Tl2MnSiO5 (P4/nmm)

The starting structure is that of Li2TiSiO5 (P4/nmm), with Ti replaced by Mn, and Li replaced by Tl.

Method
VASP relaxed the atoms and the lattice in PBE+U, with PBE PAW potentials (O, Si, Mn_pv, Tl_d), a 520 eV cutoff, Gaussian smearing of 0.05 eV, U = 3.9 eV on Mn d and 3×3×4 k-points along the computed cell's own vectors. r2SCAN was run once at that geometry, with no U, from the same starting spins. The spins are collinear and spin–orbit coupling is left out, so no moment has an orbital part. An atom's moment is the part within a sphere round it, so the atoms' moments needn't add up to the cell's. In a test, such moments on V to Ni lay typically 0.2 to 0.4 μB from measured ordered moments. In a test, a search of spin orders like the one below ended with antiparallel spins for three in four known antiferromagnets, and with parallel ones for seven in eight ferromagnets.

Computing times, on virtual CPUs of a shared Intel Xeon server
Method | k-points | Work | Runs | Total CPU time
PBE+U (VASP) | 3×3×4 | 1 cell of 18 atoms, relaxed | 6 | 43 min
r2SCAN (VASP) | 3×3×4 | 1 cell of 18 atoms, fixed geometry | 1 | 15 min
A total includes any relaxation, mostly from another method's geometry, and further runs for band edges, spin states, other properties or references, whose cells and meshes can differ.

A machine-learned potential finds that the relaxed structure, once disturbed, distorts and gains about 52 meV per atom or more. In a metal, r2SCAN tends to overstate moments. The PBE+U formation energy is against the pure elements, each relaxed by the same method but with no U on Mn. It includes the fitted corrections of Wang et al. (2021) that the Materials Project uses: −0.687 eV for each O and −1.668 eV for each Mn. In a test on known compounds, such values lay typically 0.05 eV per atom from measured enthalpies, and over 0.18 in one case of ten. It doesn't show whether the crystal is stable against other compounds.

Results
Net spin moment of the 18-atom cell: PBE+U gives 0.00 μB, r2SCAN gives 0.00 μB
Formation energy: PBE+U gives −1.896 eV/atom
Volume: PBE+U gives 14.59 Å³ per atom

In PBE+U the state given has antiparallel spins that cancel, and no gap or one of under 0.1 eV. Its spins started with sizes of 5 μB on Mn. The crystal was first relaxed from a start with parallel spins, and one other pattern of signs was then tried at that geometry. That lay 2 meV per atom of Mn below the first state, so it was relaxed in its turn and is the one given. The first had parallel spins, with a net moment of 9.89 μB for this cell. So small a difference leaves the true order open. The relaxation kept the symmetry of the atoms and their starting spins. Any distortions of under 0.02 Å were then averaged out.

Structure
The crystal is tetragonal (P4/nmm). Its 18-atom cell in fractional coordinates:
a, b, c = 6.933, 6.933, 5.464 Å; α, β, γ = 90°, 90°, 90°
O 0.5 0 0.3638
O 0 0.5 0.6362
O 0.5 0.3017 0.8314
O 0.5 0.6983 0.8314
O 0.6983 0.5 0.1686
O 0 0.8017 0.1686
O 0 0.1983 0.1686
O 0.3017 0.5 0.1686
O 0.8017 0 0.8314
O 0.1983 0 0.8314
Si 0.5 0.5 0
Si 0 0 0
Mn 0.5 0 0.9693
Mn 0 0.5 0.0307
Tl 0.75 0.25 0.5
Tl 0.25 0.75 0.5
Tl 0.25 0.25 0.5
Tl 0.75 0.75 0.5

Spin moments in μB, in the same order of atoms:
PBE+U: 0.00 0.00 0.01 0.01 −0.01 −0.01 −0.01 −0.01 0.01 0.01 0.00 0.00 4.62 −4.62 0.00 0.00 0.00 0.00
r2SCAN: 0.01 −0.01 0.02 0.02 −0.02 −0.02 −0.02 −0.02 0.02 0.02 0.00 0.00 4.53 −4.53 0.00 0.00 0.00 0.00